Relaxed structures: CsSrF3

One point defect at a time was put into CsSrF3: F vacancy (4-fold site); Cs-on-Sr antisite; Sr-on-Cs antisite. The perfect cell has 40 atoms. Its lattice was held, and the atoms relaxed.

A neutral F vacancy (4-fold site) in CsSrF3 (P4/mbm), 40-atom cell, spin-polarized, relaxed in r2SCAN:
{"group": "Fmm2", "cell": {"a": 9.586, "b": 18.924, "c": 18.924}, "sites": [["Cs", "8b", 0.25, 0.25, 0.2516], ["Cs", "8b", 0.25, 0.25, 0.4965], ["Cs", "8d", 0.2359, 0, 0.0052], ["Cs", "8d", 0.2489, 0, 0.7439], ["F", "4a", 0, 0, 0.1154], ["F", "4a", 0, 0, 0.6061], ["F", "4a", 0, 0, 0.8934], ["F", "8c", 0, 0.1066, 0.7489], ["F", "8c", 0, 0.1113, 0.2504], ["F", "8c", 0, 0.1381, 0.9999], ["F", "8c", 0, 0.1464, 0.4993], ["F", "8c", 0, 0.2492, 0.6438], ["F", "8c", 0, 0.2497, 0.3587], ["F", "16e", 0.2498, 0.123, 0.1236], ["F", "16e", 0.2498, 0.1297, 0.3748], ["Sr", "8c", 0, 0.1248, 0.8739], ["Sr", "8c", 0, 0.1248, 0.3752], ["Sr", "8c", 0, 0.125, 0.6236], ["Sr", "8c", 0, 0.1267, 0.1258]]}

A neutral F vacancy (4-fold site) in CsSrF3 (P4/mbm), 40-atom cell, spin-polarized, relaxed in PBEsol:
{"group": "Fmm2", "cell": {"a": 9.545, "b": 18.765, "c": 18.765}, "sites": [["Cs", "8b", 0.25, 0.25, 0.0038], ["Cs", "8b", 0.25, 0.25, 0.2483], ["Cs", "8d", 0.2374, 0, 0.994], ["Cs", "8d", 0.2487, 0, 0.7561], ["F", "4a", 0, 0, 0.1011], ["F", "4a", 0, 0, 0.3982], ["F", "4a", 0, 0, 0.8881], ["F", "8c", 0, 0.1019, 0.2509], ["F", "8c", 0, 0.1074, 0.7495], ["F", "8c", 0, 0.1429, 0.0001], ["F", "8c", 0, 0.1492, 0.5006], ["F", "8c", 0, 0.249, 0.3521], ["F", "8c", 0, 0.2497, 0.1457], ["F", "16e", 0.2497, 0.1303, 0.6251], ["F", "16e", 0.2498, 0.1229, 0.8762], ["Sr", "8c", 0, 0.1243, 0.126], ["Sr", "8c", 0, 0.1248, 0.3761], ["Sr", "8c", 0, 0.126, 0.6249], ["Sr", "8c", 0, 0.127, 0.8743]]}

A neutral Cs-on-Sr antisite in CsSrF3 (P4/mbm), 40-atom cell, spin-polarized, relaxed in r2SCAN:
40
Lattice="0 0 9.5864 6.6905 6.6905 -4.7932 -6.6905 6.6905 -4.7932" pbc="T T T"
F 3.294 10.064 -7.164
Sr -0.034 6.75 -4.787
F -4.089 7.815 -4.82
F 1.914 8.107 -4.771
F -1.223 8.815 -4.81
Sr -3.277 10.051 -4.795
Sr 3.219 10.083 -4.762
F 1.407 11.571 -4.408
Cs -0.118 3.565 -2.456
Cs 3.467 6.717 -2.491
F 3.377 3.427 -2.391
F -0.032 6.758 -2.392
F -6.378 6.409 -2.272
Cs -3.335 6.636 -2.29
Cs -0.031 9.945 -2.28
F -1.827 5.144 -0.06
F 1.386 4.663 -0.032
F 4.712 5.324 0.044
Sr 0.034 6.654 -0.009
Sr 6.628 6.721 0.022
F 1.919 8.089 -0.004
F -1.528 8.476 0.042
Sr 3.405 9.96 0.012
F 1.447 11.276 -0.008
F -4.82 8.091 0.199
F -1.626 1.952 0.341
F 5.967 7.385 2.21
Cs -3.186 6.603 2.287
Cs -0.051 10.104 2.311
F 3.222 3.25 2.399
F -3.411 3.483 2.424
Cs -0.028 3.48 2.389
F -0.063 6.64 2.393
Cs 3.181 6.585 2.478
F -1.452 1.879 4.312
Cs -6.536 6.837 4.625
F 4.717 5.14 4.677
Sr 3.275 3.293 4.809
F 1.432 4.838 4.789
F -1.809 5.154 4.899

A neutral Cs-on-Sr antisite in CsSrF3 (P4/mbm), 40-atom cell, spin-polarized, relaxed in PBEsol:
40
Lattice="0 0 9.5453 6.6345 6.6345 -4.7726 -6.6345 6.6345 -4.7726" pbc="T T T"
F 3.285 9.939 -7.139
Sr -0.021 6.671 -4.766
F -4.103 7.763 -4.833
F -1.231 8.713 -4.789
Sr -3.258 9.976 -4.78
F 1.918 8.018 -4.745
Sr 3.2 10.001 -4.743
F 1.342 11.412 -4.405
Cs 3.463 6.678 -2.473
Cs -0.173 3.532 -2.434
F 3.447 3.454 -2.386
F -0.046 6.706 -2.387
Cs -3.299 6.617 -2.312
Cs -0.027 9.832 -2.301
F -6.31 6.337 -2.245
F 1.33 4.583 -0.052
F -1.856 5.157 -0.087
F 1.972 7.954 -0.051
Sr 0.04 6.603 -0.017
Sr 6.59 6.67 0.036
F -1.449 8.469 0.049
Sr 3.362 9.885 0.001
F 1.348 11.087 -0.009
F 4.651 5.312 0.07
F -4.707 7.972 0.197
F -1.588 1.964 0.381
Cs -3.137 6.554 2.29
Cs -0.04 10.001 2.346
F 3.2 3.21 2.387
F -3.365 3.494 2.408
Cs -0.019 3.458 2.378
F -0.046 6.573 2.379
Cs 3.18 6.583 2.435
F -1.396 1.91 4.331
F 4.561 5.21 4.623
Cs -6.512 6.74 4.642
Sr 3.258 3.274 4.791
F 1.353 4.715 4.794
F -1.851 5.158 4.89
F -0.661 0.675 6.997

A neutral Sr-on-Cs antisite in CsSrF3 (P4/mbm), 40-atom cell, relaxed in r2SCAN:
{"group": "Fmmm", "cell": {"a": 9.586, "b": 18.924, "c": 18.924}, "sites": [["Cs", "4b", 0, 0, 0.5], ["Cs", "8c", 0, 0.25, 0.25], ["Cs", "8h", 0, 0.2461, 0], ["Cs", "8i", 0, 0, 0.244], ["F", "16j", 0.25, 0.25, 0.1027], ["F", "16k", 0.25, 0.1431, 0.25], ["F", "16m", 0, 0.0899, 0.1066], ["F", "16m", 0, 0.1313, 0.3897], ["F", "16n", 0.221, 0, 0.3522], ["F", "16o", 0.2171, 0.0861, 0], ["Sr", "4a", 0, 0, 0], ["Sr", "32p", 0.2491, 0.1221, 0.1228]]}

A neutral Sr-on-Cs antisite in CsSrF3 (P4/mbm), 40-atom cell, relaxed in PBEsol:
{"group": "Fmmm", "cell": {"a": 9.545, "b": 18.765, "c": 18.765}, "sites": [["Cs", "4a", 0, 0, 0], ["Cs", "8c", 0, 0.25, 0.25], ["Cs", "8h", 0, 0.2475, 0.5], ["Cs", "8i", 0, 0, 0.2565], ["F", "16j", 0.25, 0.25, 0.1016], ["F", "16k", 0.25, 0.1451, 0.25], ["F", "16m", 0, 0.0907, 0.3921], ["F", "16m", 0, 0.1308, 0.1088], ["F", "16n", 0.2203, 0, 0.1496], ["F", "16o", 0.2163, 0.0851, 0.5], ["Sr", "4b", 0, 0, 0.5], ["Sr", "32p", 0.2496, 0.1221, 0.3772]]}
